Relaxed structures: ZrTiAg

The outermost plane of Ag on both faces of a (101) film of ZrTiAg was replaced by Li, Zn or Au. The film has 18 atoms in its cell. They relaxed, at the in-plane lattice that an earlier step gave it.

A (101) film of ZrTiAg, about 10 Å thick, relaxed in PBEsol:
18
Lattice="9.912 0 0 0 3.4552 0 0 0 21.6057" pbc="T T F"
Ag 3.628 1.728 6.517
Ti 8.672 0 6.702
Zr 1.532 0 7.603
Zr 6.597 1.728 7.637
Ag 4.392 0 8.581
Ti 9.35 1.728 8.627
Ti 7.601 0 9.739
Ag 2.428 1.728 9.759
Zr 5.322 1.728 10.721
Zr 0.375 0 10.885
Ag 3.269 0 11.847
Ti 8.008 1.728 11.867
Ti 6.258 0 12.979
Ag 1.305 1.728 13.025
Zr 9.011 0 13.969
Zr 4.165 1.728 14.003
Ti 6.937 1.728 14.904
Ag 2.069 0 15.089

A (101) film of ZrTiAg, about 10 Å thick, relaxed in r2SCAN:
18
Lattice="9.912 0 0 0 3.4552 0 0 0 21.6057" pbc="T T F"
Ag 3.658 1.728 6.38
Ti 8.713 0 6.574
Zr 1.563 0 7.54
Zr 6.619 1.728 7.531
Ag 4.413 0 8.508
Ti 9.343 1.728 8.571
Ti 7.603 0 9.74
Ag 2.436 1.728 9.734
Zr 5.316 1.728 10.707
Zr 0.38 0 10.899
Ag 3.26 0 11.872
Ti 8.005 1.728 11.866
Ti 6.265 0 13.035
Ag 1.284 1.728 13.097
Zr 8.99 0 14.075
Zr 4.134 1.728 14.066
Ti 6.896 1.728 15.031
Ag 2.039 0 15.226

A (101) film of ZrTiAg, about 10 Å thick, with Li for the outermost Ag, spin-polarized, relaxed in PBEsol:
18
Lattice="9.912 0 0 0 3.4552 0 0 0 21.5713" pbc="T T F"
Li 3.78 1.728 6.165
Ti 8.656 0 6.711
Zr 1.433 0 7.662
Zr 6.597 1.728 7.7
Ag 4.3 0 8.347
Ti 9.361 1.728 8.674
Ag 2.448 1.728 9.732
Ti 7.623 0 9.757
Zr 5.279 1.728 10.624
Zr 0.417 0 10.947
Ag 3.248 0 11.839
Ti 7.986 1.728 11.814
Ti 6.248 0 12.897
Ag 1.397 1.728 13.224
Zr 9.012 0 13.871
Zr 4.264 1.728 13.909
Ti 6.953 1.728 14.861
Li 1.917 0 15.406

A (101) film of ZrTiAg, about 10 Å thick, with Li for the outermost Ag, spin-polarized, relaxed in r2SCAN (doubtful):
18
Lattice="9.912 0 0 0 3.4552 0 0 0 21.5713" pbc="T T F"
Li 3.93 1.728 6.015
Ti 8.775 0 6.616
Zr 1.565 0 7.495
Zr 6.615 1.728 7.646
Ag 4.366 0 8.283
Ti 9.389 1.728 8.616
Ag 2.473 1.728 9.681
Ti 7.601 0 9.77
Zr 5.249 1.728 10.665
Zr 0.447 0 10.906
Ti 8.008 1.728 11.801
Ag 3.224 0 11.89
Ti 6.219 0 12.955
Ag 1.331 1.728 13.288
Zr 8.994 0 13.926
Zr 4.132 1.728 14.076
Ti 6.834 1.728 14.956
Li 1.767 0 15.556

A (101) film of ZrTiAg, about 10 Å thick, with Zn for the outermost Ag, spin-polarized, relaxed in PBEsol:
18
Lattice="9.912 0 0 0 3.4552 0 0 0 21.5713" pbc="T T F"
Zn 3.618 1.728 6.63
Ti 8.74 0 6.721
Zr 1.592 0 7.527
Zr 6.618 1.728 7.604
Ag 4.446 0 8.504
Ti 9.376 1.728 8.642
Ti 7.588 0 9.736
Ag 2.456 1.728 9.705
Zr 5.299 1.728 10.715
Zr 0.398 0 10.856
Ti 8.021 1.728 11.835
Ag 3.241 0 11.866
Ti 6.233 0 12.93
Ag 1.251 1.728 13.067
Zr 8.991 0 13.967
Zr 4.104 1.728 14.044
Zn 2.078 0 14.942
Ti 6.869 1.728 14.851

A (101) film of ZrTiAg, about 10 Å thick, with Zn for the outermost Ag, spin-polarized, relaxed in r2SCAN:
18
Lattice="9.912 0 0 0 3.4552 0 0 0 21.5713" pbc="T T F"
Zn 3.686 1.728 6.526
Ti 8.805 0 6.595
Zr 1.668 0 7.43
Zr 6.616 1.728 7.524
Ag 4.477 0 8.473
Ti 9.393 1.728 8.562
Ti 7.56 0 9.741
Ag 2.478 1.728 9.669
Zr 5.279 1.728 10.744
Zr 0.418 0 10.827
Ti 8.049 1.728 11.83
Ag 3.219 0 11.902
Ti 6.216 0 13.009
Ag 1.219 1.728 13.098
Zr 8.993 0 14.047
Zr 4.029 1.728 14.141
Zn 2.011 0 15.045
Ti 6.804 1.728 14.976

A (101) film of ZrTiAg, about 10 Å thick, with Au for the outermost Ag, spin-polarized, relaxed in PBEsol:
18
Lattice="9.912 0 0 0 3.4552 0 0 0 21.5713" pbc="T T F"
Au 3.631 1.728 6.582
Ti 8.674 0 6.707
Zr 1.636 0 7.517
Zr 6.554 1.728 7.602
Ti 9.365 1.728 8.592
Ag 4.429 0 8.66
Ti 7.566 0 9.716
Ag 2.425 1.728 9.737
Zr 0.364 0 10.804
Zr 5.333 1.728 10.767
Ag 3.271 0 11.834
Ti 8.043 1.728 11.856
Ag 1.268 1.728 12.912
Ti 6.244 0 12.979
Zr 9.055 0 13.97
Zr 4.061 1.728 14.054
Ti 6.935 1.728 14.864
Au 2.066 0 14.989

A (101) film of ZrTiAg, about 10 Å thick, with Au for the outermost Ag, spin-polarized, relaxed in r2SCAN:
18
Lattice="9.912 0 0 0 3.4552 0 0 0 21.5713" pbc="T T F"
Ti 8.789 0 6.539
Au 3.705 1.728 6.453
Zr 1.694 0 7.424
Zr 6.59 1.728 7.51
Ti 9.382 1.728 8.514
Ag 4.471 0 8.611
Ti 7.563 0 9.723
Ag 2.45 1.728 9.704
Zr 0.387 0 10.788
Zr 5.31 1.728 10.783
Ti 8.046 1.728 11.849
Ag 3.247 0 11.867
Ag 1.226 1.728 12.961
Ti 6.226 0 13.057
Zr 9.018 0 14.061
Zr 4.003 1.728 14.147
Ti 6.82 1.728 15.033
Au 1.992 0 15.119
